Computed properties of Ba2Ag2Al (Immm)

Ba2Ag2Al was modelled from Sr2Ag2Al (Immm) by replacing Sr by Ba.

Method
We optimised the atoms and lattice with plane-wave r2SCAN in our DFT code, keeping the symmetry. For comparison we relaxed it with the hybrid HSE06 (our DFT code), PBEsol (our DFT code) and the machine-learned potential PET-OMAD-S.

Computing times, on virtual CPUs of a shared AMD EPYC server
Method | k-points | One run
r2SCAN (our DFT code) | 11×11×11 | 3.3 min on 1 CPU
PBEsol (our DFT code) | 11×11×11 | 85 s on 1 CPU
TM (VASP) | 11×11×11 | not given
r2SCAN+SOC (our DFT code) | 11×11×11 | 2.1 min on 4 CPUs
HSE06 (our DFT code) | 9×9×9 | 73 s on 12 CPUs
HSE12s (our DFT code) | 9×9×9 | 60 s on 12 CPUs
PET-OMAD-S | n/a | under 1 s on 1 CPU
One run is the wall time to compute the 5-atom cell from scratch, at fixed geometry with those k-points, plus any analysis of its bands, orbitals and charges, which differs between methods.

HSE06 tends to make a metal's bands too wide and its moments too large, so a GGA is often nearer to measurement. The density of states is a broadened average over interpolated bands, and can be 20% or more from the value at the Fermi level itself.

Structure
The crystal is orthorhombic (Immm). Its primitive cell in POSCAR format:
Ba2Ag2Al
1.0
-2.363 3.1445 5.1467
2.363 -3.1445 5.1467
2.363 3.1445 -5.1467
Al Ba Ag
1 2 2
Direct
0 0.5 0.5
0.3092 0.3092 0
0.6908 0.6908 0
0.2314 0 0.2314
0.7686 0 0.7686

Stability
At 0 K, r2SCAN finds no imaginary vibration at the zone centre, though PET-OMAD-S finds a vibration that is very soft or unstable.

Properties
Property | r2SCAN | HSE06 | PBEsol | PET-OMAD-S
Formation energy (eV/atom) | −0.253 | −0.233 | −0.240 | −0.198
Volume per atom (Å³) | 30.59 | 31.30 | 28.58 | 29.16
Bulk modulus (GPa) | n/a | 25 | 35 | 27
Density of states at E_F (states/eV per atom) | 0.67 | 0.61 | 0.69 | n/a
Shear modulus (GPa) | n/a | 12 | 15 | 12
Debye temperature from elasticity (K) | n/a | 158 | 171 | 155
Highest phonon at Γ (cm⁻¹) | 219 | 207 | 217 | 243

It has no band gap in r2SCAN. It has none in HSE06 or HSE12s either.